Tetragonal Cu2TlGaS4 from first principles

This crystal was modelled from Cu2InGaSe4 (I-4; itself made from CuInSe2 by substitution) by replacing Se by S, then replacing In by Tl.

Structure relaxed by PBEsol in the program GPAW. Also run on that structure: the hybrid PBE0 (VASP). Relaxed separately: the machine-learned potential SevenNet-l3i5.

Computing times, on virtual CPUs of a shared server
Method | k-points | One run
PBEsol (GPAW) | 5×5×5 | 3.4 min on 2 CPUs
r2SCAN+rVV10 (VASP) | 5×5×5 | not given
PBE0 (VASP) | 3×3×3 | not given
SevenNet-l3i5 | n/a | 1.3 s on 1 CPU
One run is the wall time to compute the 8-atom cell from scratch, at fixed geometry with those k-points, plus any analysis of its bands, orbitals and charges, which differs between methods.

Spin-orbit coupling is left out of the properties listed below, though the crystal holds Tl. The formation energy's elemental references include the S8 molecule.

The crystal is tetragonal (I-4). Its primitive cell in extended XYZ format, in Å:
8
Lattice="5.4598 -2.7159 2.7159 5.4598 2.7159 -2.7159 -5.4598 2.7159 2.7159" pbc="T T T"
Cu 0 0 0
Cu 2.73 0 2.716
Ga 2.73 2.716 0
S 1.457 1.219 1.25
S 6.917 1.497 1.466
S 4.002 -1.466 1.497
S -1.457 4.182 1.219
Tl 5.46 0 0

Tl has 4 S at 2.55 Å; Ga has 4 S at 2.33 Å; Cu has 4 S at 2.27 to 2.29 Å.

Property | Method and value
Band gap (eV) | PBEsol gives 0.00, PBE0 gives 1.56
Formation energy (eV/atom) | PBEsol gives −0.434, SevenNet-l3i5 gives −0.405
Volume per atom (Å³) | PBEsol gives 20.14, SevenNet-l3i5 gives 20.97
Bulk modulus (GPa) | SevenNet-l3i5 gives 67
Highest TO phonon at Γ (cm⁻¹) | SevenNet-l3i5 gives 305

It has no band gap in PBEsol.

At 0 K, local-orbital LDA in the program CP2K finds no imaginary vibration at the zone centre.